Relaxed structures: CaSnN2

One point defect at a time was put into CaSnN2: Sn vacancy; Ca-on-Sn antisite; Li interstitial. The perfect cell has 28 atoms. Its lattice was held, and the atoms relaxed.

CaSnN2 (R-3m), relaxed in vdW-DF3-opt2 (Quantum ESPRESSO):
{"group": "R-3m", "cell": {"a": 3.331, "c": 16.506}, "sites": [["Ca", "3a", 0, 0, 0], ["N", "6c", 0, 0, 0.2406], ["Sn", "3b", 0, 0, 0.5]]}

A neutral Sn vacancy in CaSnN2 (R-3m), 28-atom cell, spin-polarized, relaxed in r2SCAN (VASP):
{"group": "R-3", "cell": {"a": 8.768, "c": 16.575}, "sites": [["Ca", "3b", 0, 0, 0.5], ["Ca", "18f", 0.0543, 0.8195, 0.1599], ["N", "6c", 0, 0, 0.2596], ["N", "18f", 0.0468, 0.8094, 0.4063], ["N", "18f", 0.0542, 0.7932, 0.925], ["Sn", "18f", 0.0451, 0.8082, 0.6673]]}

A neutral Sn vacancy in CaSnN2 (R-3m), 28-atom cell, spin-polarized, relaxed in PBEsol (VASP):
{"group": "R-3", "cell": {"a": 8.749, "c": 16.463}, "sites": [["Ca", "3b", 0, 0, 0.5], ["Ca", "18f", 0.0542, 0.8205, 0.1593], ["N", "6c", 0, 0, 0.2594], ["N", "18f", 0.0464, 0.8096, 0.407], ["N", "18f", 0.0546, 0.7917, 0.9234], ["Sn", "18f", 0.0463, 0.8075, 0.6673]]}

A neutral Ca-on-Sn antisite in CaSnN2 (R-3m), 28-atom cell, spin-polarized, relaxed in r2SCAN (VASP):
{"group": "R-3", "cell": {"a": 8.768, "c": 16.575}, "sites": [["Ca", "3a", 0, 0, 0], ["Ca", "3b", 0, 0, 0.5], ["Ca", "18f", 0.0529, 0.8151, 0.1656], ["N", "6c", 0, 0, 0.2614], ["N", "18f", 0.0451, 0.8088, 0.4057], ["N", "18f", 0.0522, 0.7984, 0.9237], ["Sn", "18f", 0.0476, 0.8083, 0.6669]]}

A neutral Ca-on-Sn antisite in CaSnN2 (R-3m), 28-atom cell, spin-polarized, relaxed in PBEsol (VASP) (doubtful):
{"group": "R-3", "cell": {"a": 8.749, "c": 16.463}, "sites": [["Ca", "3a", 0, 0, 0], ["Ca", "3b", 0, 0, 0.5], ["Ca", "18f", 0.053, 0.8152, 0.1659], ["N", "6c", 0, 0, 0.2606], ["N", "18f", 0.0451, 0.8087, 0.4065], ["N", "18f", 0.0519, 0.7996, 0.9229], ["Sn", "18f", 0.048, 0.8084, 0.667]]}

A neutral Li interstitial in CaSnN2 (R-3m), 28-atom cell, relaxed in r2SCAN (VASP):
{"group": "R3", "cell": {"a": 8.768, "c": 16.575}, "sites": [["Ca", "3a", 0, 0, 0.4282], ["Ca", "9b", 0.0392, 0.801, 0.0975], ["Ca", "9b", 0.1222, 0.4004, 0.4235], ["Li", "3a", 0, 0, 0.8012], ["N", "3a", 0, 0, 0.1871], ["N", "3a", 0, 0, 0.6754], ["N", "9b", 0.0436, 0.8088, 0.3328], ["N", "9b", 0.0454, 0.8184, 0.8542], ["N", "9b", 0.1413, 0.4311, 0.6698], ["N", "9b", 0.1477, 0.4299, 0.1905], ["Sn", "3a", 0, 0, 0.9404], ["Sn", "9b", 0.0493, 0.8107, 0.5964], ["Sn", "9b", 0.1443, 0.4275, 0.9261]]}

A neutral Li interstitial in CaSnN2 (R-3m), 28-atom cell, relaxed in PBEsol (VASP):
{"group": "R3", "cell": {"a": 8.749, "c": 16.463}, "sites": [["Ca", "3a", 0, 0, 0.4283], ["Ca", "9b", 0.0388, 0.8007, 0.0976], ["Ca", "9b", 0.1218, 0.3999, 0.4233], ["Li", "3a", 0, 0, 0.801], ["N", "3a", 0, 0, 0.1863], ["N", "3a", 0, 0, 0.6758], ["N", "9b", 0.0436, 0.809, 0.3335], ["N", "9b", 0.0453, 0.8183, 0.8536], ["N", "9b", 0.1411, 0.4312, 0.6708], ["N", "9b", 0.1475, 0.4296, 0.1896], ["Sn", "3a", 0, 0, 0.9409], ["Sn", "9b", 0.0493, 0.8107, 0.5964], ["Sn", "9b", 0.1444, 0.4274, 0.9261]]}

A neutral Li interstitial in CaSnN2 (R-3m), 28-atom cell, relaxed in vdW-DF3-opt2 (Quantum ESPRESSO):
{"group": "R3", "cell": {"a": 8.814, "c": 16.506}, "sites": [["Ca", "3a", 0, 0, 0.4283], ["Ca", "9b", 0.039, 0.8007, 0.0976], ["Ca", "9b", 0.1219, 0.4, 0.4234], ["Li", "3a", 0, 0, 0.801], ["N", "3a", 0, 0, 0.1856], ["N", "3a", 0, 0, 0.6763], ["N", "9b", 0.0435, 0.809, 0.3342], ["N", "9b", 0.0455, 0.8188, 0.8527], ["N", "9b", 0.1411, 0.4315, 0.6716], ["N", "9b", 0.1476, 0.4295, 0.1888], ["Sn", "3a", 0, 0, 0.9412], ["Sn", "9b", 0.0493, 0.8108, 0.5964], ["Sn", "9b", 0.1445, 0.4274, 0.926]]}
